Crystal record: Y4Te3SeF4 (Cm)

Y4Te3SeF4 was modelled from YSeF (R-3m) by replacing 75% of the Se by Te in an ordered pattern.

We optimised the atoms and lattice with plane-wave r2SCAN in our DFT code, keeping the symmetry. We then ran the hybrid HSE06 (VASP) on the result. For comparison we relaxed it with PBEsol (our DFT code).

Computing times, on virtual CPUs of a shared AMD EPYC server
Method | k-points | One run
r2SCAN (our DFT code) | 6×4×6 | 2.4 min on 1 CPU
PBEsol (our DFT code) | 6×4×6 | 90 s on 1 CPU
DD-RSH-CAM (our DFT code) | 3×2×3 | 2.5 min on 1 CPU
HSE06 (VASP) | 3×2×3 | not given
One run is the wall time to compute the 12-atom cell from scratch, at fixed geometry with those k-points, plus any analysis of its bands, orbitals and charges, which differs between methods. One run of DD-RSH-CAM (our DFT code) leaves out the run for its permittivity.

Spin-orbit coupling is left out of the properties listed below, though the crystal holds Te.

Band gap (eV): r2SCAN gives 1.00, HSE06 gives 1.35, PBEsol gives 0.45
Formation energy (eV/atom): r2SCAN gives −2.926, PBEsol gives −2.619
Volume per atom (Å³): r2SCAN gives 23.65, PBEsol gives 22.88
Bulk modulus (GPa): PBEsol gives 63
Harmonic-mean hole mass (m_e): r2SCAN gives 0.34, PBEsol gives 0.29
Shear modulus (GPa): PBEsol gives 24

In r2SCAN the gap is indirect; the valence edge is mainly Te p; the conduction edge is mainly Y d.

At 0 K, r2SCAN finds no imaginary vibration at the zone centre. Its r2SCAN energy of mixing from YSeF and YTeF in the R-3m structure is +6 meV/atom.

data_Y4Te3SeF4
_symmetry_space_group_name_H-M 'Cm'
_symmetry_Int_Tables_number 8
_cell_length_a 19.363
_cell_length_b 4.131
_cell_length_c 7.154
_cell_angle_alpha 90
_cell_angle_beta 97.22
_cell_angle_gamma 90
loop_
_atom_site_label
_atom_site_fract_x
_atom_site_fract_y
_atom_site_fract_z
F1 0.4878 0 0.168
F2 0.9991 0 0.6637
F3 0.016 0 0.3367
F4 0.5054 0 0.8385
Te1 0.154 0 0.0532
Se1 0.6598 0 0.5487
Te2 0.3453 0 0.4518
Te3 0.8382 0 0.9421
Y1 0.9967 0 0.0009
Y2 0.5075 0 0.5024
Y3 0.7484 0 0.2565
Y4 0.2418 0 0.7376